Computed properties of Mg2CdGeSe4 (Cm)

Mg2CdGeSe4 was modelled from Mg2SnGeO4 (Cm; itself made from SnO by substitution) by replacing Sn by Cd, then replacing O by Se.

Method
Structure relaxed by rev-vdW-DF2 in the program VASP.

Computing times, on virtual CPUs of a shared Intel Xeon server
Method | k-points | One run
rev-vdW-DF2 (VASP) | 11×11×3 | 2.7 min on 2 CPUs
r2SCAN (VASP) | 11×11×3 | 11 min on 1 CPU
One run is the wall time to compute the 8-atom cell from scratch, at fixed geometry with those k-points, plus any analysis of its bands, orbitals and charges, which differs between methods.

An atom moved by 0.8 Å as the cell relaxed, so its bonds may not be those that it was built with. The cell's proportions changed by 59% as it relaxed. The density of states is a broadened average over interpolated bands, and can be 20% or more from the value at the Fermi level itself.

Structure
The crystal is monoclinic, Cm (No. 8), with a = 5.588 Å, b = 5.580 Å, c = 11.213 Å, β = 90.1°. Its sites are Se 2a (0.376, 0, 0.9818), 2a (0.364, 0, 0.4981), 2a (0.864, 0, 0.2487), 2a (0.868, 0, 0.7399); Mg 2a (0.864, 0, 0.4908), 2a (0.366, 0, 0.7371); Ge 2a (0.854, 0, 0.9829); Cd 2a (0.362, 0, 0.2377).

Properties
Property | rev-vdW-DF2
Formation energy (eV/atom) | −0.821
Volume per atom (Å³) | 21.85
Density of states at E_F (states/eV per atom) | 0.04

It has no band gap in rev-vdW-DF2.